Relaxed structures: Nb2RuCo3

Biaxial strain was applied to Nb2RuCo3 in the (0001) plane. Positive strain is tensile. Indices refer to the conventional cell of the ordered crystal (R-3m). On the cubic axes of the simpler crystal in which Co and Ru aren't told apart, (0001) is of the type {111}. The atoms and the rest of the lattice relaxed, so that the only stress is the imposed one.

Nb2RuCo3 (R-3m), -1.5% biaxial strain in the (0001) plane, relaxed in r2SCAN (VASP):
{"group": "R-3m", "cell": {"a": 4.696, "c": 12.207}, "sites": [["Co", "9d", 0, 0.5, 0.5], ["Nb", "6c", 0, 0, 0.3799], ["Ru", "3a", 0, 0, 0]]}

Nb2RuCo3 (R-3m), -1.5% biaxial strain in the (0001) plane, relaxed in PBEsol (GPAW):
{"group": "R-3m", "cell": {"a": 4.676, "c": 12.144}, "sites": [["Co", "9d", 0, 0.5, 0.5], ["Nb", "6c", 0, 0, 0.3794], ["Ru", "3a", 0, 0, 0]]}

Nb2RuCo3 (R-3m), +1.5% biaxial strain in the (0001) plane, relaxed in r2SCAN (VASP):
{"group": "R-3m", "cell": {"a": 4.839, "c": 11.881}, "sites": [["Co", "9d", 0, 0.5, 0.5], ["Nb", "6c", 0, 0, 0.3767], ["Ru", "3a", 0, 0, 0]]}

Nb2RuCo3 (R-3m), +1.5% biaxial strain in the (0001) plane, relaxed in PBEsol (GPAW):
{"group": "R-3m", "cell": {"a": 4.819, "c": 11.841}, "sites": [["Co", "9d", 0, 0.5, 0.5], ["Nb", "6c", 0, 0, 0.3764], ["Ru", "3a", 0, 0, 0]]}

Nb2RuCo3 (R-3m), +3% biaxial strain in the (0001) plane, relaxed in r2SCAN (VASP):
{"group": "R-3m", "cell": {"a": 4.911, "c": 11.742}, "sites": [["Co", "9d", 0, 0.5, 0.5], ["Nb", "6c", 0, 0, 0.3755], ["Ru", "3a", 0, 0, 0]]}

Nb2RuCo3 (R-3m), +3% biaxial strain in the (0001) plane, relaxed in PBEsol (GPAW):
{"group": "R-3m", "cell": {"a": 4.89, "c": 11.707}, "sites": [["Co", "9d", 0, 0.5, 0.5], ["Nb", "6c", 0, 0, 0.3753], ["Ru", "3a", 0, 0, 0]]}

Nb2RuCo3 (R-3m), +3% biaxial strain in the (0001) plane, other dimensions held, relaxed in r2SCAN (VASP):
{"group": "R-3m", "cell": {"a": 4.911, "c": 12.033}, "sites": [["Co", "9d", 0, 0.5, 0.5], ["Nb", "6c", 0, 0, 0.3767], ["Ru", "3a", 0, 0, 0]]}

Nb2RuCo3 (R-3m), +3% biaxial strain in the (0001) plane, other dimensions held, relaxed in PBEsol (GPAW):
{"group": "R-3m", "cell": {"a": 4.89, "c": 11.986}, "sites": [["Co", "9d", 0, 0.5, 0.5], ["Nb", "6c", 0, 0, 0.3763], ["Ru", "3a", 0, 0, 0]]}
